Tetragonal NbRhAg2 from first principles

NbRhAg2 was built from NbRhCo2 (P4/mmm; itself made from NbCo3 by substitution) by replacing Co by Ag.

PBEsol: plane-wave DFT (VASP), gave the structure
PET-OMAD-S: machine-learned potential, relaxed for itself
r2SCAN: meta-GGA DFT (VASP), at the PBEsol geometry
LDA: plane-wave DFT (GPAW), relaxed for itself

Computing times, on virtual CPUs of a shared Intel Xeon server
Method | k-points | One run
PBEsol (VASP) | 11×11×11 | not given
LDA (GPAW) | 11×11×11 | 2.6 min on 2 CPUs
r2SCAN (VASP) | 11×11×11 | not given
PET-OMAD-S | n/a | under 1 s on 1 CPU
One run is the wall time to compute the 4-atom cell from scratch, at fixed geometry with those k-points, plus any analysis of its bands, orbitals and charges, which differs between methods.

The cell's proportions changed by 26% as it relaxed. A machine-learned potential finds that this structure, once disturbed, distorts and gains at least 59 meV per atom. The Fermi velocity is from interpolated bands, which at times puts it 10 to 20% too low. The density of states is a broadened average over interpolated bands, and can be 20% or more from the value at the Fermi level itself.

Tetragonal, P4/mmm (No. 123), with a = 3.730 Å, c = 4.615 Å
Ag 2e (0, 1/2, 1/2)
Nb 1a (0, 0, 0)
Rh 1c (1/2, 1/2, 0)

Formation energy (eV/atom): PBEsol gives 0.167, LDA gives 0.150
Volume per atom (Å³): PBEsol gives 16.05, PET-OMAD-S gives 16.06, LDA gives 15.65
Density of states at E_F (states/eV per atom): PBEsol gives 1.01, r2SCAN gives 0.90, LDA gives 1.00
Highest phonon at Γ (cm⁻¹): PBEsol gives 221, PET-OMAD-S gives 221
Mean Fermi velocity (10⁵ m/s): PBEsol gives 3.5, r2SCAN gives 3.9, LDA gives 3.5

It has no band gap in PBEsol, and the states at the Fermi level are mainly Nb d and Rh d.

At 0 K, PBEsol finds it unstable against strain. In PBEsol it is unstable against its elements.